Relaxed structures: Nb2W2S7Se

A uniaxial stress strained Nb2W2S7Se along [100]. Positive strain is tensile. Indices refer to the conventional cell of the ordered crystal (Pm). The atoms and the rest of the lattice relaxed, so that the only stress is the imposed one.

Nb2W2S7Se (Pm), -1.2% uniaxial strain along [100], relaxed in PBE+D3(BJ) (VASP):
{"group": "Pm", "cell": {"a": 5.558, "b": 3.25, "c": 12.058, "beta": 90.28}, "sites": [["Nb", "1a", 0.1691, 0, 0.755], ["Nb", "1a", 0.8284, 0, 0.2481], ["S", "1a", 0.1711, 0, 0.1199], ["S", "1a", 0.1731, 0, 0.3761], ["S", "1a", 0.8274, 0, 0.6261], ["S", "1a", 0.8288, 0, 0.8832], ["S", "1b", 0.3388, 0.5, 0.8839], ["S", "1b", 0.6612, 0.5, 0.1169], ["S", "1b", 0.6647, 0.5, 0.3792], ["Se", "1b", 0.3347, 0.5, 0.6087], ["W", "1b", 0.3371, 0.5, 0.2483], ["W", "1b", 0.6655, 0.5, 0.7545]]}

Nb2W2S7Se (Pm), -2.4% uniaxial strain along [100], relaxed in PBE+D3(BJ) (VASP):
{"group": "Pm", "cell": {"a": 5.491, "b": 3.259, "c": 12.078, "beta": 90.29}, "sites": [["Nb", "1a", 0.1711, 0, 0.7549], ["Nb", "1a", 0.8279, 0, 0.2481], ["S", "1a", 0.1719, 0, 0.1198], ["S", "1a", 0.174, 0, 0.3762], ["S", "1a", 0.8265, 0, 0.6263], ["S", "1a", 0.8283, 0, 0.883], ["S", "1b", 0.337, 0.5, 0.8848], ["S", "1b", 0.6628, 0.5, 0.1165], ["S", "1b", 0.6663, 0.5, 0.3797], ["Se", "1b", 0.3331, 0.5, 0.6079], ["W", "1b", 0.3379, 0.5, 0.2482], ["W", "1b", 0.6633, 0.5, 0.7545]]}

Nb2W2S7Se (Pm), -3.6% uniaxial strain along [100], relaxed in PBE+D3(BJ) (VASP):
{"group": "Pm", "cell": {"a": 5.423, "b": 3.27, "c": 12.092, "beta": 90.26}, "sites": [["Nb", "1a", 0.1712, 0, 0.7548], ["Nb", "1a", 0.8284, 0, 0.2481], ["S", "1a", 0.1735, 0, 0.1195], ["S", "1a", 0.1755, 0, 0.3765], ["S", "1a", 0.8251, 0, 0.6262], ["S", "1a", 0.8266, 0, 0.8832], ["S", "1b", 0.3347, 0.5, 0.8853], ["S", "1b", 0.665, 0.5, 0.1163], ["S", "1b", 0.6682, 0.5, 0.38], ["Se", "1b", 0.3312, 0.5, 0.6074], ["W", "1b", 0.3385, 0.5, 0.2482], ["W", "1b", 0.662, 0.5, 0.7544]]}

Nb2W2S7Se (Pm), -3.6% uniaxial strain along [100], other dimensions held, relaxed in PBE+D3(BJ) (VASP):
{"group": "Pm", "cell": {"a": 5.423, "b": 3.242, "c": 12.039, "beta": 90.31}, "sites": [["Nb", "1a", 0.1714, 0, 0.7548], ["Nb", "1a", 0.8282, 0, 0.2481], ["S", "1a", 0.1722, 0, 0.1187], ["S", "1a", 0.1746, 0, 0.3774], ["S", "1a", 0.8259, 0, 0.6253], ["S", "1a", 0.8279, 0, 0.884], ["S", "1b", 0.336, 0.5, 0.8863], ["S", "1b", 0.6639, 0.5, 0.1153], ["S", "1b", 0.6675, 0.5, 0.3811], ["Se", "1b", 0.3319, 0.5, 0.6065], ["W", "1b", 0.3381, 0.5, 0.2482], ["W", "1b", 0.6624, 0.5, 0.7544]]}
